Crystal record: Pt2GeTe6 (P-3m1)

Pt2GeTe6 was modelled from Pt2SiTe6 (P-3m1; itself made from PtTe2 by substitution) by replacing Si by Ge.

How was it computed?
Structure relaxed by PBE+D3(BJ) in a DFT program.

Computing times, on virtual CPUs of a shared Intel Xeon (Granite Rapids) server
Method | k-points | One run
PBE+D3(BJ) | 9×9×2 | 87 s on 1 CPU
One run is the wall time to compute the 9-atom cell from scratch, at fixed geometry with those k-points, plus any analysis of its bands, orbitals and charges, which differs between methods.

The density of states is a broadened average over interpolated bands, and can be 20% or more from the value at the Fermi level itself.

Where are the atoms?
The crystal is trigonal (P-3m1). Its primitive cell in POSCAR format:
Pt2GeTe6
1.0
4.0451 0 0
-2.0226 3.5032 0
0 0 15.8838
Ge Te Pt
1 6 2
Direct
0 0 0
0.6667 0.3333 0.8948
0.3333 0.6667 0.748
0.6667 0.3333 0.252
0.3333 0.6667 0.1052
0.6667 0.3333 0.5756
0.3333 0.6667 0.4244
0 0 0.66
0 0 0.34

What does the calculation predict?
Property | PBE+D3(BJ)
Formation energy (eV/atom) | −0.270
Volume per atom (Å³) | 25.01
Density of states at E_F (states/eV per atom) | 0.47

It has no band gap in PBE+D3(BJ), and the states at the Fermi level are mainly Te p.